Relaxed structures: Al3PAs2

A uniaxial stress strained Al3PAs2 along [100]. Positive strain is tensile. Indices refer to the conventional cell of the ordered crystal (Imm2). On the cubic axes of the simpler crystal in which P and As aren't told apart, [100] is of the type <110>. The atoms and the rest of the lattice relaxed, so that the only stress is the imposed one.

Al3PAs2 (Imm2), -1% uniaxial strain along [100], relaxed in PBE (VASP):
{"group": "Imm2", "cell": {"a": 3.961, "b": 11.998, "c": 5.677}, "sites": [["Al", "2b", 0, 0.5, 0.9893], ["Al", "4d", 0, 0.1622, 0.0064], ["As", "4d", 0, 0.3341, 0.2487], ["P", "2a", 0, 0, 0.2504]]}

Al3PAs2 (Imm2), +1% uniaxial strain along [100], relaxed in PBE (VASP):
{"group": "Imm2", "cell": {"a": 4.041, "b": 11.993, "c": 5.624}, "sites": [["Al", "2b", 0, 0.5, 0.9877], ["Al", "4d", 0, 0.1621, 0.005], ["As", "4d", 0, 0.3341, 0.2502], ["P", "2a", 0, 0, 0.2518]]}

Al3PAs2 (Imm2), +2% uniaxial strain along [100], relaxed in PBE (VASP):
{"group": "Imm2", "cell": {"a": 4.081, "b": 11.991, "c": 5.597}, "sites": [["Al", "2b", 0, 0.5, 0.987], ["Al", "4d", 0, 0.1621, 0.0044], ["As", "4d", 0, 0.3341, 0.2509], ["P", "2a", 0, 0, 0.2525]]}

Al3PAs2 (Imm2), +2% uniaxial strain along [100], other dimensions held, relaxed in PBE (VASP):
{"group": "Imm2", "cell": {"a": 4.081, "b": 11.995, "c": 5.651}, "sites": [["Al", "2b", 0, 0.5, 0.9871], ["Al", "4d", 0, 0.1621, 0.0044], ["As", "4d", 0, 0.3341, 0.2509], ["P", "2a", 0, 0, 0.2523]]}
